Relaxed structures from a DFT study of Zr on Ga's site in GaP (F-43m)

They can include metastable forms, forms that only their symmetry keeps from distorting, and reference structures, such as a clean host or a free molecule. Many lattices were held, and may come from another functional.

A supercell with the defect (31 Ga, 32 P and 1 Zr atoms, charge +1), relaxed in r2SCAN:
64
Lattice="0 10.9335 0 -10.9335 0 0 0 0 10.9335" pbc="T T T"
Ga -2.774 2.769 0.021
Ga -5.466 5.462 0.001
Ga 0.001 5.462 0.001
Ga -8.158 8.154 0.021
Ga -5.466 10.928 0.001
Zr 0.001 10.928 0.001
P -9.485 1.443 1.449
P -4.107 1.363 1.369
P -6.82 4.107 1.374
P -1.368 4.103 1.37
P -9.564 6.82 1.369
P -4.112 6.815 1.375
P -1.447 9.48 1.449
P -6.825 9.56 1.369
Ga -5.465 2.732 2.738
Ga -8.196 5.462 2.738
Ga -2.737 5.46 2.739
Ga -5.467 8.191 2.739
Ga -2.774 0.015 2.776
Ga -0.02 2.769 2.776
Ga -10.913 8.154 2.776
Ga -8.158 10.908 2.775
P -6.82 1.368 4.114
P -1.368 1.363 4.109
P -9.56 4.107 4.114
P -4.101 4.096 4.103
P -6.832 6.827 4.102
P -1.373 6.815 4.114
P -9.565 9.56 4.109
P -4.112 9.555 4.114
Ga -8.195 2.732 5.469
Ga -2.736 2.732 5.467
Ga -5.466 5.461 5.468
Ga 0.001 5.462 5.468
Ga -8.195 8.191 5.467
Ga -2.737 8.191 5.469
Ga -5.466 10.928 5.468
Ga 0.001 10.928 5.468
P -9.564 1.363 6.827
P -4.112 1.368 6.822
P -6.831 4.096 6.833
P -1.372 4.107 6.822
P -9.559 6.815 6.822
P -4.1 6.827 6.833
P -6.82 9.555 6.822
P -1.367 9.56 6.827
Ga -8.158 0.015 8.16
Ga -5.467 2.732 8.197
Ga -10.912 2.769 8.16
Ga -8.195 5.46 8.197
Ga -2.737 5.462 8.197
Ga -5.465 8.191 8.197
Ga -0.019 8.154 8.16
Ga -2.774 10.908 8.16
P -1.447 1.443 9.487
P -9.485 9.48 9.486
P -6.825 1.363 9.566
P -9.564 4.103 9.566
P -4.112 4.107 9.562
P -6.82 6.815 9.561
P -1.368 6.82 9.566
P -4.107 9.56 9.566
Ga -8.158 2.769 10.914
Ga -2.774 8.154 10.915

A supercell with the defect (107 Ga, 108 P and 1 Zr atoms, charge +1), relaxed in r2SCAN:
216
Lattice="0 16.4002 0 -16.4002 0 0 0 0 16.4002" pbc="T T T"
Ga -10.922 0 0
Ga -5.479 0 0
Zr 0 0 0
Ga -8.2 2.737 0
Ga -2.78 2.78 0.021
Ga -5.481 5.48 0.004
Ga 0 5.479 0
Ga -13.664 8.2 0
Ga -8.2 8.2 0
Ga -2.737 8.2 0
Ga -10.92 10.92 0.004
Ga 0 10.922 0
Ga -13.62 13.62 0.021
Ga -8.2 13.663 0
P -14.951 1.449 1.449
P -9.564 1.368 1.368
P -4.113 1.369 1.369
P -12.28 4.12 1.373
P -6.837 4.103 1.368
P -1.369 4.113 1.369
P -15.033 6.836 1.368
P -9.562 6.838 1.37
P -4.103 6.837 1.368
P -12.297 9.563 1.368
P -6.838 9.562 1.37
P -1.368 9.564 1.368
P -15.031 12.288 1.369
P -9.563 12.297 1.368
P -4.12 12.28 1.373
P -12.288 15.031 1.369
P -6.836 15.033 1.368
P -1.449 14.951 1.449
Ga -8.2 0 2.737
Ga -10.924 2.735 2.735
Ga -5.477 2.741 2.741
Ga -13.665 5.476 2.735
Ga -8.2 5.47 2.737
Ga -2.741 5.477 2.741
Ga -10.931 8.2 2.737
Ga -5.47 8.2 2.737
Ga 0 8.2 2.737
Ga -13.659 10.923 2.741
Ga -8.2 10.931 2.737
Ga -2.735 10.924 2.735
Ga -10.923 13.659 2.741
Ga -5.476 13.665 2.735
Ga -2.78 0.021 2.78
Ga -0.021 2.78 2.78
Ga -16.379 13.62 2.78
Ga -13.62 16.379 2.78
P -12.28 1.373 4.12
P -6.837 1.368 4.103
P -1.369 1.369 4.113
P -15.027 4.12 4.12
P -9.565 4.103 4.103
P -4.102 4.102 4.102
P -12.298 6.835 4.103
P -6.834 6.834 4.102
P -1.368 6.837 4.103
P -15.032 9.563 4.103
P -9.566 9.566 4.102
P -4.103 9.565 4.103
P -12.298 12.298 4.102
P -6.835 12.298 4.103
P -1.373 12.28 4.12
P -15.031 15.031 4.113
P -9.563 15.032 4.103
P -4.12 15.027 4.12
Ga -5.481 0.004 5.481
Ga 0 0 5.479
Ga -13.665 2.735 5.476
Ga -8.2 2.736 5.47
Ga -2.741 2.741 5.477
Ga -10.932 5.468 5.468
Ga -5.469 5.469 5.469
Ga -0.004 5.48 5.481
Ga -13.664 8.2 5.47
Ga -8.2 8.2 5.468
Ga -2.737 8.2 5.47
Ga -16.396 10.92 5.481
Ga -10.931 10.931 5.469
Ga -5.468 10.932 5.468
Ga -13.659 13.659 5.477
Ga -8.2 13.664 5.47
Ga -2.735 13.665 5.476
Ga -10.92 16.396 5.481
P -15.033 1.368 6.836
P -9.562 1.37 6.838
P -4.103 1.368 6.837
P -12.298 4.103 6.835
P -6.834 4.102 6.834
P -1.368 4.103 6.837
P -15.031 6.838 6.838
P -9.566 6.834 6.834
P -4.102 6.834 6.834
P -12.298 9.566 6.834
P -6.834 9.566 6.834
P -1.37 9.562 6.838
P -15.032 12.297 6.837
P -9.566 12.298 6.834
P -4.103 12.298 6.835
P -12.297 15.032 6.837
P -6.838 15.031 6.838
P -1.368 15.033 6.836
Ga -13.664 0 8.2
Ga -8.2 0 8.2
Ga -2.737 0 8.2
Ga -10.931 2.736 8.2
Ga -5.47 2.736 8.2
Ga 0 2.737 8.2
Ga -13.664 5.47 8.2
Ga -8.2 5.468 8.2
Ga -2.737 5.47 8.2
Ga -10.932 8.2 8.2
Ga -5.468 8.2 8.2
Ga 0 8.2 8.2
Ga -13.664 10.931 8.2
Ga -8.2 10.932 8.2
Ga -2.737 10.931 8.2
Ga -10.931 13.664 8.2
Ga -5.47 13.664 8.2
Ga 0 13.663 8.2
P -12.297 1.368 9.563
P -6.838 1.37 9.562
P -1.368 1.368 9.564
P -15.032 4.103 9.563
P -9.566 4.102 9.566
P -4.103 4.103 9.565
P -12.298 6.834 9.566
P -6.834 6.834 9.566
P -1.37 6.838 9.562
P -15.031 9.562 9.562
P -9.566 9.566 9.566
P -4.102 9.566 9.566
P -12.298 12.298 9.565
P -6.834 12.298 9.566
P -1.368 12.297 9.563
P -15.033 15.033 9.564
P -9.562 15.031 9.562
P -4.103 15.032 9.563
Ga -10.92 0.004 10.92
Ga 0 0 10.922
Ga -13.659 2.741 10.923
Ga -8.2 2.736 10.931
Ga -2.735 2.735 10.924
Ga -16.396 5.48 10.92
Ga -10.931 5.469 10.931
Ga -5.468 5.468 10.932
Ga -13.664 8.2 10.931
Ga -8.2 8.2 10.932
Ga -2.737 8.2 10.931
Ga -10.932 10.932 10.932
Ga -5.469 10.931 10.931
Ga -0.004 10.92 10.92
Ga -13.665 13.665 10.924
Ga -8.2 13.664 10.931
Ga -2.741 13.659 10.923
Ga -5.481 16.396 10.92
P -15.031 1.369 12.288
P -9.563 1.368 12.297
P -4.12 1.373 12.28
P -12.298 4.102 12.298
P -6.835 4.103 12.298
P -1.373 4.12 12.28
P -15.032 6.837 12.297
P -9.566 6.834 12.298
P -4.103 6.835 12.298
P -12.298 9.565 12.298
P -6.834 9.566 12.298
P -1.368 9.563 12.297
P -15.027 12.28 12.28
P -9.565 12.298 12.298
P -4.102 12.298 12.298
P -12.28 15.027 12.28
P -6.837 15.032 12.297
P -1.369 15.031 12.288
Ga -13.62 0.021 13.62
Ga -16.379 2.78 13.62
Ga -0.021 13.62 13.62
Ga -2.78 16.379 13.62
Ga -8.2 0 13.663
Ga -10.923 2.741 13.659
Ga -5.476 2.735 13.665
Ga -13.659 5.477 13.659
Ga -8.2 5.47 13.664
Ga -2.735 5.476 13.665
Ga -10.931 8.2 13.664
Ga -5.47 8.2 13.664
Ga 0 8.2 13.663
Ga -13.665 10.924 13.665
Ga -8.2 10.931 13.664
Ga -2.741 10.923 13.659
Ga -10.924 13.665 13.665
Ga -5.477 13.659 13.659
P -12.288 1.369 15.031
P -6.836 1.368 15.033
P -1.449 1.449 14.951
P -15.031 4.113 15.031
P -9.563 4.103 15.032
P -4.12 4.12 15.027
P -12.297 6.837 15.032
P -6.838 6.838 15.031
P -1.368 6.836 15.033
P -15.033 9.564 15.033
P -9.562 9.562 15.031
P -4.103 9.563 15.032
P -12.28 12.28 15.027
P -6.837 12.297 15.032
P -1.369 12.288 15.031
P -14.951 14.951 14.951
P -9.564 15.033 15.033
P -4.113 15.031 15.031
Ga -13.62 2.78 16.379
Ga -10.92 5.48 16.396
Ga -5.481 10.92 16.396
Ga -2.78 13.62 16.379

A supercell with the defect (31 Ga, 32 P and 1 Zr atoms, charge +1), relaxed in HSE06 with r2SCAN's correction to the forces for the k-mesh:
64
Lattice="0 10.9251 0 -10.9251 0 0 0 0 10.9251" pbc="T T T"
Ga -5.463 0 0
Ga -2.772 2.772 0.021
Ga -5.463 5.462 0.001
Ga 0 5.462 0
Ga -8.154 8.153 0.021
Zr -0.003 10.922 0.003
P -9.478 1.447 1.444
P -4.104 1.368 1.367
P -6.816 4.109 1.371
P -1.367 4.105 1.367
P -9.558 6.821 1.367
P -4.109 6.816 1.372
P -1.448 9.477 1.448
P -6.82 9.558 1.367
Ga -5.462 2.735 2.736
Ga -8.19 5.463 2.735
Ga -2.736 5.461 2.736
Ga -5.464 8.189 2.736
Ga -2.773 0.021 2.773
Ga -0.021 2.772 2.772
Ga -10.905 8.152 2.773
Ga -8.154 10.904 2.772
P -6.816 1.373 4.108
P -1.367 1.368 4.104
P -9.553 4.11 4.108
P -4.098 4.098 4.098
P -6.827 6.827 4.097
P -1.372 6.816 4.109
P -9.558 9.558 4.104
P -4.109 9.554 4.109
Ga -5.463 0 5.463
Ga 0 0 5.463
Ga -8.19 2.735 5.463
Ga -2.736 2.735 5.462
Ga -5.463 5.462 5.463
Ga -0.001 5.462 5.463
Ga -8.19 8.189 5.462
Ga -2.736 8.189 5.464
P -9.557 1.368 6.82
P -4.108 1.373 6.816
P -6.826 4.098 6.826
P -1.371 4.11 6.816
P -9.552 6.817 6.815
P -4.098 6.827 6.827
P -6.815 9.553 6.815
P -1.367 9.558 6.82
Ga -8.153 0.021 8.153
Ga -5.463 2.735 8.19
Ga -10.904 2.772 8.153
Ga -8.19 5.461 8.19
Ga -2.736 5.463 8.19
Ga -5.462 8.189 8.19
Ga -0.021 8.153 8.154
Ga -2.772 10.904 8.154
P -1.444 1.447 9.479
P -9.478 9.481 9.478
P -6.82 1.368 9.557
P -9.557 4.106 9.557
P -4.108 4.11 9.553
P -6.815 6.817 9.552
P -1.367 6.821 9.558
P -4.104 9.559 9.558
Ga -8.153 2.772 10.904
Ga -2.773 8.152 10.905

A supercell with the defect (31 Ga, 32 P and 1 Zr atoms, charge +1), relaxed in PBEsol with r2SCAN's correction to the forces for the k-mesh:
64
Lattice="0 10.9486 0 -10.9486 0 0 0 0 10.9486" pbc="T T T"
Ga -5.475 -0.001 0.001
Zr -0.001 -0.001 0.001
Ga -2.776 2.775 0.021
Ga -5.475 5.474 0.001
Ga -0.001 5.474 0.001
Ga -8.174 8.172 0.021
P -9.505 1.443 1.442
P -4.113 1.37 1.369
P -6.831 4.118 1.375
P -1.369 4.114 1.369
P -9.578 6.836 1.369
P -4.117 6.832 1.375
P -1.442 9.507 1.442
P -6.834 9.579 1.369
Ga -5.474 2.74 2.742
Ga -8.208 5.475 2.742
Ga -2.742 5.472 2.742
Ga -5.476 8.207 2.742
Ga -2.776 0.02 2.776
Ga -0.021 2.775 2.776
Ga -10.928 8.172 2.776
Ga -8.174 10.927 2.776
P -6.831 1.376 4.117
P -1.369 1.37 4.113
P -9.572 4.118 4.117
P -4.106 4.108 4.106
P -6.841 6.842 4.106
P -1.375 6.832 4.117
P -9.578 9.579 4.113
P -4.117 9.574 4.117
Ga -5.475 -0.001 5.475
Ga -0.001 -0.001 5.475
Ga -8.208 2.74 5.476
Ga -2.742 2.74 5.474
Ga -5.475 5.474 5.475
Ga -0.001 5.474 5.475
Ga -8.208 8.207 5.474
Ga -2.742 8.207 5.476
P -9.578 1.37 6.834
P -4.117 1.376 6.831
P -6.841 4.108 6.841
P -1.375 4.118 6.831
P -9.572 6.832 6.831
P -4.106 6.842 6.841
P -6.831 9.574 6.831
P -1.369 9.579 6.834
Ga -8.174 0.02 8.174
Ga -5.476 2.74 8.208
Ga -10.928 2.775 8.174
Ga -8.208 5.472 8.208
Ga -2.742 5.475 8.208
Ga -5.474 8.207 8.208
Ga -0.021 8.172 8.174
Ga -2.776 10.927 8.174
P -1.442 1.443 9.505
P -9.505 9.507 9.505
P -6.834 1.37 9.578
P -9.578 4.114 9.578
P -4.117 4.118 9.572
P -6.831 6.832 9.572
P -1.369 6.836 9.578
P -4.113 9.579 9.578
Ga -8.174 2.775 10.928
Ga -2.776 8.172 10.928
